Crystal record: RbK2Mn2O4 (Cmcm)

The starting structure is that of K3Pt2O4 (Cmcm), with Pt replaced by Mn, and the K on one of its sites replaced by Rb.

VASP relaxed the atoms and the lattice in PBE+U, with PBE PAW potentials (O, K_sv, Mn_pv, Rb_sv), a 520 eV cutoff, Gaussian smearing of 0.05 eV, U = 3.9 eV on Mn d and 4×4×2 k-points along the computed cell's own vectors. r2SCAN was run once at that geometry, with no U, from the same starting spins. The spins are collinear and spin–orbit coupling is left out, so no moment has an orbital part. An atom's moment is the part within a sphere round it, so the atoms' moments needn't add up to the cell's. In a test, such moments on V to Ni lay typically 0.2 to 0.4 μB from measured ordered moments. In a test, a search of spin orders like the one below ended with antiparallel spins for three in four known antiferromagnets, and with parallel ones for seven in eight ferromagnets.

Computing times, on virtual CPUs of a shared Intel Xeon server
Method | k-points | Work | Runs | Total CPU time
PBE+U (VASP) | 4×4×2 | 1 cell of 18 atoms, relaxed | 6 | 5.5 h
r2SCAN (VASP) | 4×4×2 | 1 cell of 18 atoms, fixed geometry | 1 | 70 min
A total includes any relaxation, mostly from another method's geometry, and further runs for band edges, spin states, other properties or references, whose cells and meshes can differ.

A machine-learned potential finds that the relaxed structure, once disturbed, distorts and gains about 10 meV per atom or more. The PBE+U formation energy is against the pure elements, each relaxed by the same method but with no U on Mn. It includes the fitted corrections of Wang et al. (2021) that the Materials Project uses: −0.687 eV for each O and −1.668 eV for each Mn. In a test on known compounds, such values lay typically 0.05 eV per atom from measured enthalpies, and over 0.18 in one case of ten. It doesn't show whether the crystal is stable against other compounds.

The crystal is orthorhombic, Cmcm (No. 63), with a = 6.341 Å, b = 9.936 Å, c = 10.949 Å. These and the sites are of the conventional cell, and the computed one has 18 atoms.

Element | Site | Position | Spin moment in PBE+U (μB) | Spin moment in r2SCAN (μB)
O | 16h | 0.2969, 0.4360, 0.1163 | −0.02 | 0.03
K | 8f | 0, 0.6394, 0.0722 | 0.00 | 0.00
Mn | 4c | 0, 0.0643, 3/4 | 3.35 | 3.24
Mn | 4a | 0, 0, 0 | 3.70 | 3.47
Rb | 4c | 0, 0.2982, 1/4 | −0.02 | −0.01

Net spin moment of the 18-atom cell: PBE+U gives 14.00 μB, r2SCAN gives 14.00 μB
Formation energy: PBE+U gives −1.722 eV/atom
Volume: PBE+U gives 19.16 Å³ per atom

In PBE+U the state given has parallel spins, and a gap at the computed k-points. Its spins started with sizes of 5 μB on Mn. The crystal was first relaxed from a start with parallel spins, and two other patterns of signs were then tried at that geometry. The first state is the one given. The nearest other had antiparallel spins that don't cancel, with a net moment of 8.00 μB for this cell, and lay 17 meV per atom of Mn above it. An order that wasn't tried may lie lower. The relaxation kept the symmetry of the atoms and their starting spins. Any distortions of under 0.02 Å were then averaged out.